Relaxed structures: ZrTaCoSi2

Films of ZrTaCoSi2 with (100) faces were cut to different thicknesses. Each has the bulk's composition, and bare surfaces. The in-plane lattice was held at the bulk's, and all atoms relaxed.

The (100) surface of ZrTaCoSi2 (I-4m2), 3.8 Å film, spin-polarized, relaxed in PBEsol:
10
Lattice="3.7675 0 0 0 10.9322 0 0 0 14.8836" pbc="T T F"
Si 1.884 0.995 5.932
Ta 0 2.71 6.098
Si 1.884 9.577 6.698
Zr 1.884 5.769 7.158
Co 0 8.279 7.278
Co 1.884 2.813 7.605
Zr 0 0.303 7.726
Si 0 4.111 8.185
Ta 1.884 8.176 8.786
Si 0 6.461 8.951

The (100) surface of ZrTaCoSi2 (I-4m2), 3.8 Å film, spin-polarized, relaxed in r2SCAN (doubtful):
10
Lattice="3.801 0 0 0 10.978 0 0 0 14.8836" pbc="T T F"
Si 1.901 1.049 5.983
Ta 0 2.732 6.188
Si 1.901 9.618 6.593
Zr 1.901 5.708 7.184
Co 0 8.338 7.15
Zr 0 0.219 7.7
Co 1.901 2.849 7.733
Si 0 4.129 8.29
Ta 1.901 8.221 8.696
Si 0 6.538 8.901

The (100) surface of ZrTaCoSi2 (I-4m2), 5.7 Å film, spin-polarized, relaxed in PBEsol:
15
Lattice="3.7675 0 0 0 10.9322 0 0 0 16.7671" pbc="T T F"
Ta 0 2.866 6.162
Si 1.884 9.806 6.387
Si 1.884 1.241 6.54
Zr 1.884 5.164 6.783
Co 0 8.44 6.821
Zr 0 0.168 8.384
Co 1.884 2.649 8.384
Si 0 3.963 8.384
Si 0 6.47 8.384
Ta 1.884 8.242 8.384
Co 0 8.44 9.946
Zr 1.884 5.164 9.984
Si 1.884 1.241 10.227
Si 1.884 9.806 10.38
Ta 0 2.866 10.605

The (100) surface of ZrTaCoSi2 (I-4m2), 5.7 Å film, spin-polarized, relaxed in r2SCAN (doubtful):
15
Lattice="3.801 0 0 0 10.978 0 0 0 16.7671" pbc="T T F"
Ta 0 2.884 6.145
Si 1.901 9.87 6.442
Si 1.901 1.261 6.527
Zr 1.901 5.173 6.761
Co 0 8.45 6.824
Zr 0 0.194 8.384
Co 1.901 2.682 8.384
Si 0 3.966 8.384
Si 0 6.471 8.384
Ta 1.901 8.255 8.384
Co 0 8.45 9.943
Zr 1.901 5.173 10.006
Si 1.901 1.261 10.241
Si 1.901 9.87 10.325
Ta 0 2.884 10.622

The (100) surface of ZrTaCoSi2 (I-4m2), 7.5 Å film, spin-polarized, relaxed in PBEsol:
20
Lattice="3.7675 0 0 0 10.9322 0 0 0 18.6507" pbc="T T F"
Si 1.884 9.904 6.231
Ta 0 2.929 6.301
Si 1.884 1.296 6.594
Co 0 8.546 6.62
Zr 1.884 5.185 6.878
Ta 1.884 8.136 8.068
Zr 0 10.902 8.323
Co 1.884 2.674 8.5
Si 0 4.07 8.532
Si 0 6.486 8.468
Si 1.884 9.536 10.119
Si 1.884 1.02 10.183
Co 0 8.14 10.151
Zr 1.884 5.436 10.328
Ta 0 2.67 10.582
Zr 0 10.651 11.773
Co 1.884 3.08 12.031
Si 0 6.762 12.056
Ta 1.884 8.395 12.35
Si 0 4.438 12.42
